Relaxed structures: ZrTiSe4

In a sheet of ZrTiSe4, every Ti atom was replaced by Mo, Sn, W or Pt. Each began in the structure of ZrTiSe4, and the atoms and the in-plane lattice relaxed within its symmetry.

A sheet of ZrMoSe4, unstable to distortion according to a learned potential, relaxed in PBEsol (VASP):
6
Lattice="5.9998 0 0 0 3.4786 0 0 0 16.243" pbc="T T F"
Se 1.94 0 6.434
Se 5.075 1.739 6.485
Mo 0 0 8.122
Zr 3 1.739 8.122
Se 4.059 0 9.809
Se 0.925 1.739 9.758

A sheet of ZrWSe4, unstable to distortion according to a learned potential, relaxed in PBEsol (VASP):
6
Lattice="6.0211 0 0 0 3.481 0 0 0 16.2492" pbc="T T F"
Se 1.939 0 6.442
Se 5.093 1.741 6.492
W 0 0 8.125
Zr 3.011 1.741 8.125
Se 4.082 0 9.807
Se 0.928 1.741 9.757

A sheet of ZrPtSe4, unstable to distortion according to a learned potential, relaxed in PBEsol (VASP):
6
Lattice="6.0432 0 0 0 3.7188 0 0 0 16.2277" pbc="T T F"
Se 1.98 0 6.497
Se 5.23 1.859 6.605
Pt 0 0 8.114
Zr 3.022 1.859 8.114
Se 0.813 1.859 9.623
Se 4.063 0 9.73

A sheet of ZrSnSe4, held on the lattice of ZrTiSe4, relaxed in PBEsol (VASP):
6
Lattice="6.2562 0 0 0 3.6091 0 0 0 16.2088" pbc="T T F"
Se 2.141 0 6.431
Se 5.206 1.805 6.435
Sn 0 0 8.104
Zr 3.128 1.805 8.104
Se 4.115 0 9.778
Se 1.05 1.805 9.773
